Crystal record: CdSb2 (P-3m1)

CdSb2 was modelled from CdSb2 (I4122) by relaxing it anew from a structure of space group P-3m1.

The geometry is from r2SCAN (VASP, 450 eV cutoff) under symmetry constraints. Single-point runs followed with the hybrid HSE06 (VASP). Values from PBEsol (VASP) and the machine-learned potential PET-MAD-S 1.6 follow a separate relaxation.

Computing times, on virtual CPUs of a shared Intel Xeon server
Method | k-points | One run
r2SCAN (VASP) | 10×10×7 | 76 s on 1 CPU
PBEsol (VASP) | 10×10×7 | 29 s on 1 CPU
HSE06 (VASP) | 10×10×6 | 3.4 min on 16 CPUs
PET-MAD-S 1.6 | n/a | under 1 s on 1 CPU
One run is the wall time to compute the 3-atom cell from scratch, at fixed geometry with those k-points, plus any analysis of its bands, orbitals and charges, which differs between methods. HSE06 (VASP) takes its exact exchange from every second k-point along each axis.

The Fermi velocity is from interpolated bands, which at times puts it 10 to 20% too low. HSE06 tends to make a metal's bands too wide and its moments too large, so a GGA is often nearer to measurement. The density of states is a broadened average over interpolated bands, and can be 20% or more from the value at the Fermi level itself.

Property | r2SCAN | HSE06 | PBEsol | PET-MAD-S 1.6
Formation energy (eV/atom) | 0.055 | n/a | 0.061 | 0.039
Volume per atom (Å³) | 28.25 | n/a | 27.11 | 28.03
Bulk modulus (GPa) | 44 | n/a | 51 | 42
Density of states at E_F (states/eV per atom) | 0.41 | 0.35 | 0.42 | n/a
Shear modulus (GPa) | 20 | n/a | 20 | 19
Debye temperature from elasticity (K) | 184 | n/a | 186 | 181
Highest phonon at Γ (cm⁻¹) | n/a | n/a | 138 | 144
Mean Fermi velocity (10⁵ m/s) | 8.1 | 9.3 | 8.4 | n/a

It has no band gap in r2SCAN. It has none in HSE06 either. With 14×14×9 k-points in place of 10×10×7, r2SCAN gives a mean Fermi velocity of 8.9 × 10⁵ m/s.

At 0 K, PBEsol finds no imaginary vibration at the zone centre. In r2SCAN another structure, of space group I4122, lies 114 meV/atom lower.

data_CdSb2
_symmetry_space_group_name_H-M 'P-3m1'
_symmetry_Int_Tables_number 164
_cell_length_a 4.203
_cell_length_b 4.203
_cell_length_c 5.541
_cell_angle_alpha 90
_cell_angle_beta 90
_cell_angle_gamma 120
loop_
_atom_site_label
_atom_site_fract_x
_atom_site_fract_y
_atom_site_fract_z
Cd1 0 0 0
Sb1 0.3333 0.6667 0.3415